Crystal record: LiInS2 (I-42d)

This crystal was built from CuInTe2 (I-42d) by replacing Cu by Li, then replacing Te by S.

VASP relaxed the cell in PBE, with PBE PAW potentials (Li_sv, S, In_d), a 520 eV cutoff, Gaussian smearing of 0.02 eV. That geometry also served for the hybrid HSE06@PBE (GPAW). A copy was also relaxed with the machine-learned potential PET-OMat-S.

Computing times, on virtual CPUs of a shared server
Method | k-points | One run
PBE (VASP) | 5×5×5 | not given
r2SCAN+D3(BJ) (GPAW) | 5×5×5 | 2.8 min on 4 CPUs
HSE06@PBE (GPAW) | 3×3×3 | 2.2 min on 2 CPUs
PET-OMat-S | n/a | under 1 s on 1 CPU
One run is the wall time to compute the 8-atom cell from scratch, at fixed geometry with those k-points, plus any analysis of its bands, orbitals and charges, which differs between methods.

The formation energy's elemental references include the S8 molecule.

Property | Method and value
Band gap (eV) | PBE gives 2.17, HSE06@PBE gives 3.07
Formation energy (eV/atom) | PBE gives −0.946, PET-OMat-S gives −0.958
Volume per atom (Å³) | PBE gives 23.32, PET-OMat-S gives 23.33
Mean static permittivity | PBE gives 8.2
Bulk modulus (GPa) | PBE gives 37, PET-OMat-S gives 37
Harmonic-mean electron mass (m_e) | PBE gives 0.307

In PBE the gap is direct; the valence edge is mainly S p; the conduction edge is mainly In s, S p and S s.

A sample of this composition has been made, with a cell that fits Pna21 (quoted by Fossier et al., 2004).

At 0 K, PBE finds no imaginary vibration at the zone centre.

data_LiInS2
_symmetry_space_group_name_H-M 'I-42d'
_symmetry_Int_Tables_number 122
_cell_length_a 5.743
_cell_length_b 5.743
_cell_length_c 11.314
_cell_angle_alpha 90
_cell_angle_beta 90
_cell_angle_gamma 90
loop_
_atom_site_label
_atom_site_fract_x
_atom_site_fract_y
_atom_site_fract_z
Li1 0 0 0
In1 0 0 0.5
S1 0.2437 0.25 0.125

Li has 4 S at 2.45 Å; In has 4 S at 2.50 Å.